Relaxed structures: ZrSnSe2S2

Biaxial strain was applied to ZrSnSe2S2 in the (110) plane. Positive strain is tensile. The atoms and the rest of the lattice relaxed, so that the only stress is the imposed one.

ZrSnSe2S2 (P-4), relaxed in PBEsol (GPAW):
{"group": "P-4", "cell": {"a": 5.706, "c": 10.681}, "sites": [["S", "4h", 0.2453, 0.2554, 0.624], ["Se", "4h", 0.2446, 0.7225, 0.8666], ["Sn", "1a", 0, 0, 0], ["Sn", "1d", 0.5, 0.5, 0.5], ["Zr", "2g", 0, 0.5, 0.259]]}

ZrSnSe2S2 (P-4), relaxed in vdW-DF-C09 (SIESTA) (doubtful: it relaxed to a cell whose proportions differ from the given one's by over 8%):
{"group": "P-4", "cell": {"a": 5.517, "c": 10.828}, "sites": [["S", "4h", 0.2217, 0.2512, 0.6236], ["Se", "4h", 0.2507, 0.7027, 0.866], ["Sn", "1a", 0, 0, 0], ["Sn", "1d", 0.5, 0.5, 0.5], ["Zr", "2g", 0, 0.5, 0.2607]]}

ZrSnSe2S2 (P-4), +0.8% biaxial strain in the (110) plane, relaxed in r2SCAN (VASP):
{"group": "P2", "cell": {"a": 5.937, "b": 10.734, "c": 5.953, "beta": 90.88}, "sites": [["S", "2e", 0.2361, 0.1273, 0.7464], ["S", "2e", 0.2427, 0.372, 0.265], ["Se", "2e", 0.242, 0.617, 0.7543], ["Se", "2e", 0.258, 0.8823, 0.2571], ["Sn", "1b", 0, 0.2503, 0.5], ["Sn", "1c", 0.5, 0.7505, 0], ["Zr", "1a", 0, 0.0104, 0], ["Zr", "1d", 0.5, 0.4915, 0.5]]}

ZrSnSe2S2 (P-4), +0.8% biaxial strain in the (110) plane, relaxed in PBEsol (GPAW):
{"group": "P2", "cell": {"a": 5.693, "b": 10.769, "c": 5.719, "beta": 90.88}, "sites": [["S", "2e", 0.2432, 0.3736, 0.2477], ["S", "2e", 0.2539, 0.1256, 0.7462], ["Se", "2e", 0.2229, 0.6164, 0.7539], ["Se", "2e", 0.2565, 0.8826, 0.2754], ["Sn", "1b", 0, 0.2503, 0.5], ["Sn", "1c", 0.5, 0.7505, 0], ["Zr", "1a", 0, 0.0101, 0], ["Zr", "1d", 0.5, 0.4925, 0.5]]}

ZrSnSe2S2 (P-4), +0.8% biaxial strain in the (110) plane, relaxed in vdW-DF-C09 (SIESTA):
{"group": "P2", "cell": {"a": 5.492, "b": 10.916, "c": 5.544, "beta": 90.88}, "sites": [["S", "2e", 0.2486, 0.3729, 0.2248], ["S", "2e", 0.2782, 0.1257, 0.7492], ["Se", "2e", 0.2026, 0.6155, 0.7496], ["Se", "2e", 0.2489, 0.8832, 0.2946], ["Sn", "1b", 0, 0.2505, 0.5], ["Sn", "1c", 0.5, 0.7509, 0], ["Zr", "1a", 0, 0.0125, 0], ["Zr", "1d", 0.5, 0.4915, 0.5]]}

ZrSnSe2S2 (P-4), +1.6% biaxial strain in the (110) plane, relaxed in r2SCAN (VASP):
{"group": "P2", "cell": {"a": 5.935, "b": 10.819, "c": 5.962, "beta": 91.73}, "sites": [["S", "2e", 0.2347, 0.127, 0.7483], ["S", "2e", 0.2409, 0.3717, 0.2671], ["Se", "2e", 0.2433, 0.6169, 0.7522], ["Se", "2e", 0.2597, 0.8818, 0.2553], ["Sn", "1b", 0, 0.2506, 0.5], ["Sn", "1c", 0.5, 0.751, 0], ["Zr", "1a", 0, 0.0111, 0], ["Zr", "1d", 0.5, 0.4925, 0.5]]}

ZrSnSe2S2 (P-4), +1.6% biaxial strain in the (110) plane, relaxed in PBEsol (GPAW):
{"group": "P2", "cell": {"a": 5.689, "b": 10.854, "c": 5.735, "beta": 91.69}, "sites": [["S", "2e", 0.2417, 0.3733, 0.2502], ["S", "2e", 0.2526, 0.1253, 0.7479], ["Se", "2e", 0.224, 0.6162, 0.7522], ["Se", "2e", 0.2579, 0.8821, 0.273], ["Sn", "1b", 0, 0.2506, 0.5], ["Sn", "1c", 0.5, 0.7509, 0], ["Zr", "1a", 0, 0.011, 0], ["Zr", "1d", 0.5, 0.4936, 0.5]]}

ZrSnSe2S2 (P-4), +1.6% biaxial strain in the (110) plane, relaxed in vdW-DF-C09 (SIESTA):
{"group": "P2", "cell": {"a": 5.478, "b": 11.003, "c": 5.566, "beta": 91.73}, "sites": [["S", "2e", 0.248, 0.3725, 0.2276], ["S", "2e", 0.2776, 0.1252, 0.75], ["Se", "2e", 0.2032, 0.6149, 0.7498], ["Se", "2e", 0.2489, 0.8825, 0.2923], ["Sn", "1b", 0, 0.251, 0.5], ["Sn", "1c", 0.5, 0.7518, 0], ["Zr", "1a", 0, 0.0138, 0], ["Zr", "1d", 0.5, 0.4933, 0.5]]}

ZrSnSe2S2 (P-4), +2.4% biaxial strain in the (110) plane, relaxed in r2SCAN (VASP):
{"group": "P2", "cell": {"a": 5.936, "b": 10.904, "c": 5.974, "beta": 92.54}, "sites": [["S", "2e", 0.2333, 0.1267, 0.7502], ["S", "2e", 0.2391, 0.3715, 0.2692], ["Se", "2e", 0.2447, 0.6169, 0.7501], ["Se", "2e", 0.2615, 0.8814, 0.2533], ["Sn", "1b", 0, 0.2508, 0.5], ["Sn", "1c", 0.5, 0.7514, 0], ["Zr", "1a", 0, 0.0117, 0], ["Zr", "1d", 0.5, 0.4932, 0.5]]}

ZrSnSe2S2 (P-4), +2.4% biaxial strain in the (110) plane, relaxed in PBEsol (GPAW):
{"group": "P2", "cell": {"a": 5.688, "b": 10.94, "c": 5.752, "beta": 92.46}, "sites": [["S", "2e", 0.2402, 0.373, 0.2528], ["S", "2e", 0.2511, 0.1251, 0.7497], ["Se", "2e", 0.2253, 0.6161, 0.7505], ["Se", "2e", 0.2594, 0.8816, 0.2706], ["Sn", "1b", 0, 0.2509, 0.5], ["Sn", "1c", 0.5, 0.7512, 0], ["Zr", "1a", 0, 0.0117, 0], ["Zr", "1d", 0.5, 0.4945, 0.5]]}

ZrSnSe2S2 (P-4), +2.4% biaxial strain in the (110) plane, relaxed in vdW-DF-C09 (SIESTA):
{"group": "P2", "cell": {"a": 5.475, "b": 11.089, "c": 5.585, "beta": 92.49}, "sites": [["S", "2e", 0.2468, 0.3723, 0.2303], ["S", "2e", 0.2761, 0.1249, 0.7513], ["Se", "2e", 0.2045, 0.6145, 0.7495], ["Se", "2e", 0.2495, 0.8818, 0.2898], ["Sn", "1b", 0, 0.2515, 0.5], ["Sn", "1c", 0.5, 0.7524, 0], ["Zr", "1a", 0, 0.0146, 0], ["Zr", "1d", 0.5, 0.4945, 0.5]]}

ZrSnSe2S2 (P-4), +2.4% biaxial strain in the (110) plane, other dimensions held, relaxed in r2SCAN (VASP):
{"group": "P2", "cell": {"a": 6.015, "b": 10.904, "c": 6.015, "beta": 91.36}, "sites": [["S", "2e", 0.2275, 0.1271, 0.7478], ["S", "2e", 0.2415, 0.3721, 0.2732], ["Se", "2e", 0.2501, 0.6173, 0.7525], ["Se", "2e", 0.2591, 0.8819, 0.2494], ["Sn", "1b", 0, 0.2506, 0.5], ["Sn", "1c", 0.5, 0.7507, 0], ["Zr", "1a", 0, 0.0102, 0], ["Zr", "1d", 0.5, 0.4919, 0.5]]}

ZrSnSe2S2 (P-4), +2.4% biaxial strain in the (110) plane, other dimensions held, relaxed in PBEsol (GPAW):
{"group": "P2", "cell": {"a": 5.773, "b": 10.94, "c": 5.773, "beta": 91.36}, "sites": [["S", "2e", 0.2417, 0.3736, 0.2559], ["S", "2e", 0.2451, 0.1255, 0.748], ["Se", "2e", 0.2313, 0.6167, 0.7521], ["Se", "2e", 0.2583, 0.8823, 0.2678], ["Sn", "1b", 0, 0.2506, 0.5], ["Sn", "1c", 0.5, 0.7507, 0], ["Zr", "1a", 0, 0.0097, 0], ["Zr", "1d", 0.5, 0.4927, 0.5]]}

ZrSnSe2S2 (P-4), +2.4% biaxial strain in the (110) plane, other dimensions held, relaxed in vdW-DF-C09 (SIESTA) (doubtful: it relaxed to a cell whose proportions differ from the given one's by over 8%):
{"group": "P2", "cell": {"a": 5.583, "b": 11.089, "c": 5.583, "beta": 91.36}, "sites": [["S", "2e", 0.2465, 0.3733, 0.2321], ["S", "2e", 0.2692, 0.1256, 0.7508], ["Se", "2e", 0.2108, 0.6152, 0.7493], ["Se", "2e", 0.2508, 0.8828, 0.2882], ["Sn", "1b", 0, 0.2511, 0.5], ["Sn", "1c", 0.5, 0.7513, 0], ["Zr", "1a", 0, 0.0119, 0], ["Zr", "1d", 0.5, 0.4918, 0.5]]}
